Relaxed structures: In5Ga3Te2Se6

Sheets with different numbers of (100) layers were taken from layered In5Ga3Te2Se6, stacked as in the bulk. Indices refer to the conventional cell of the ordered crystal (Cm). Each sheet stands free in vacuum, and its atoms and in-plane lattice relaxed.

In5Ga3Te2Se6 (Cm), relaxed in rVV10 (our DFT code):
{"group": "Cm", "cell": {"a": 16.884, "b": 4.1, "c": 14.149, "beta": 97.22}, "sites": [["Ga", "2a", 0.0035, 0, 0.9994], ["Ga", "2a", 0.1721, 0.5, 0.2837], ["Ga", "2a", 0.4975, 0, 0.7619], ["In", "2a", 0.0126, 0.5, 0.2501], ["In", "2a", 0.1564, 0.5, 0.7755], ["In", "2a", 0.1628, 0, 0.0198], ["In", "2a", 0.1647, 0, 0.5236], ["In", "2a", 0.4966, 0.5, 0.4979], ["Se", "2a", 0.2348, 0, 0.7048], ["Se", "2a", 0.2415, 0.5, 0.9498], ["Se", "2a", 0.242, 0.5, 0.4514], ["Se", "2a", 0.4237, 0, 0.398], ["Se", "2a", 0.4349, 0, 0.915], ["Se", "2a", 0.4375, 0.5, 0.1489], ["Te", "2a", 0.2481, 0, 0.2097], ["Te", "2a", 0.4173, 0.5, 0.668]]}

In5Ga3Te2Se6 (Cm), relaxed in r2SCAN+D3(BJ) (our DFT code):
{"group": "Cm", "cell": {"a": 17.053, "b": 4.003, "c": 13.823, "beta": 96.87}, "sites": [["Ga", "2a", 0.0001, 0.5, 0.7623], ["Ga", "2a", 0.006, 0, 0.0004], ["Ga", "2a", 0.1698, 0.5, 0.2837], ["In", "2a", 0.015, 0.5, 0.2509], ["In", "2a", 0.1543, 0.5, 0.7748], ["In", "2a", 0.1604, 0, 0.0195], ["In", "2a", 0.1617, 0, 0.5227], ["In", "2a", 0.4984, 0.5, 0.4978], ["Se", "2a", 0.2306, 0, 0.7032], ["Se", "2a", 0.237, 0.5, 0.9488], ["Se", "2a", 0.2374, 0.5, 0.4507], ["Se", "2a", 0.4274, 0, 0.3982], ["Se", "2a", 0.4402, 0, 0.9163], ["Se", "2a", 0.4421, 0.5, 0.15], ["Te", "2a", 0.2438, 0, 0.2092], ["Te", "2a", 0.4218, 0.5, 0.6694]]}

A sheet of In5Ga3Te2Se6 (Cm), 1 layer, relaxed in HSE06+D3 (VASP):
16
Lattice="13.8345 0 0 0 4.0043 0 0 0 18.5401" pbc="T T F"
Te 4.412 0 6.527
Se 8.196 2.002 6.609
Se 11.646 0 6.88
Se 1.039 2.002 6.904
In 6.956 0 7.803
Ga 3.308 2.002 7.886
Ga 13.824 0 8.004
In 10.401 2.002 8.098
In 3.457 2.002 10.513
In 0.036 0 10.625
In 6.931 0 10.577
Ga 10.256 2.002 10.729
Se 4.607 0 11.792
Se 1.202 2.002 11.879
Se 8.078 2.002 11.853
Te 11.41 0 12.022

A sheet of In5Ga3Te2Se6 (Cm), 1 layer, relaxed in rVV10 (our DFT code):
16
Lattice="14.0803 0 0 0 4.0791 0 0 0 18.5401" pbc="T T F"
Te 4.488 0 6.47
Se 8.346 2.04 6.551
Se 11.85 0 6.831
Se 1.058 2.04 6.853
In 7.078 0 7.775
Ga 3.37 2.04 7.86
Ga 14.067 0 7.985
In 10.586 2.04 8.093
In 3.521 2.04 10.524
In 0.037 0 10.641
In 7.052 0 10.593
Ga 10.44 2.04 10.762
Se 4.686 0 11.847
Se 1.225 2.04 11.931
Se 8.219 2.04 11.909
Te 11.614 0 12.078

A sheet of In5Ga3Te2Se6 (Cm), 1 layer, relaxed in r2SCAN+D3(BJ) (our DFT code):
16
Lattice="13.8112 0 0 0 3.9999 0 0 0 18.5401" pbc="T T F"
Te 4.402 0 6.522
Se 8.19 2 6.601
Se 11.624 0 6.884
Se 1.034 2 6.902
In 6.948 0 7.803
Ga 3.301 2 7.88
Ga 13.799 0 8.002
In 10.383 2 8.121
In 3.452 2 10.496
In 0.04 0 10.611
In 6.92 0 10.573
Ga 10.236 2 10.743
Se 4.596 0 11.793
Se 1.202 2 11.88
Se 8.061 2 11.864
Te 11.394 0 12.026

A sheet of In5Ga3Te2Se6 (Cm), 2 layers, relaxed in HSE06+D3 (VASP):
32
Lattice="13.8416 0 0 0 4.0069 0 0 0 26.9148" pbc="T T F"
Te 4.426 0 6.431
Se 8.211 2.003 6.507
Se 11.668 0 6.793
Se 1.047 2.003 6.803
In 6.974 0 7.7
Ga 3.314 2.003 7.782
Ga 0.009 0 7.914
In 10.415 2.003 7.999
In 3.459 2.003 10.407
In 0.062 0 10.537
In 6.951 0 10.475
Ga 10.275 2.003 10.631
Se 4.616 0 11.671
Se 1.22 2.003 11.794
Se 8.092 2.003 11.751
Te 11.436 0 11.91
Te 5.443 2.003 15.022
Se 9.211 0 15.104
Se 12.68 2.003 15.346
Se 2.074 0 15.362
In 7.977 2.003 16.297
Ga 4.334 0 16.368
Ga 1.025 2.003 16.459
In 11.434 0 16.563
In 4.484 0 18.995
In 1.067 2.003 19.082
In 7.963 2.003 19.068
Ga 11.291 0 19.196
Se 2.22 0 20.345
Se 9.118 0 20.333
Se 5.633 2.003 20.274
Te 12.449 2.003 20.482

A sheet of In5Ga3Te2Se6 (Cm), 2 layers, relaxed in rVV10 (our DFT code):
32
Lattice="14.1083 0 0 0 4.0886 0 0 0 26.9148" pbc="T T F"
Te 4.503 0 6.454
Se 8.361 2.044 6.541
Se 11.879 0 6.839
Se 1.053 2.044 6.822
In 7.095 0 7.762
Ga 3.364 2.044 7.823
Ga 0.002 0 7.972
In 10.604 2.044 8.084
In 3.511 2.044 10.485
In 0.066 0 10.633
In 7.075 0 10.583
Ga 10.469 2.044 10.753
Se 4.681 0 11.796
Se 1.242 2.044 11.938
Se 8.239 2.044 11.904
Te 11.665 0 12.043
Te 5.561 2.044 14.885
Se 9.386 0 14.986
Se 2.129 0 15.2
Se 12.929 2.044 15.205
In 8.13 2.044 16.217
Ga 4.428 0 16.254
Ga 1.06 2.044 16.331
In 11.663 0 16.477
In 4.58 0 18.92
In 1.1 2.044 18.994
In 8.121 2.044 19.03
Ga 11.521 0 19.149
Se 2.268 0 20.3
Se 9.31 0 20.323
Se 5.737 2.044 20.251
Te 12.709 2.044 20.445

A sheet of In5Ga3Te2Se6 (Cm), 2 layers, relaxed in r2SCAN+D3(BJ) (our DFT code):
32
Lattice="13.8177 0 0 0 4.0023 0 0 0 26.9148" pbc="T T F"
Te 4.413 0 6.473
Se 8.197 2.001 6.554
Se 1.035 2.001 6.839
Se 11.637 0 6.851
In 6.959 0 7.757
Ga 3.298 2.001 7.817
Ga 0.004 0 7.954
In 10.388 2.001 8.077
In 3.442 2.001 10.431
In 6.935 0 10.528
In 0.066 0 10.564
Ga 10.25 2.001 10.697
Se 4.592 0 11.715
Se 1.215 2.001 11.846
Se 8.072 2.001 11.824
Te 11.423 0 11.959
Te 5.439 2.001 14.97
Se 9.201 0 15.06
Se 2.076 0 15.296
Se 12.661 2.001 15.296
Ga 4.329 0 16.312
In 7.967 2.001 16.264
Ga 1.032 2.001 16.395
In 11.419 0 16.538
In 4.481 0 18.928
In 1.077 2.001 19.007
In 7.954 2.001 19.029
Ga 11.275 0 19.16
Se 5.62 2.001 20.231
Se 2.221 0 20.29
Se 9.11 0 20.305
Te 12.442 2.001 20.432
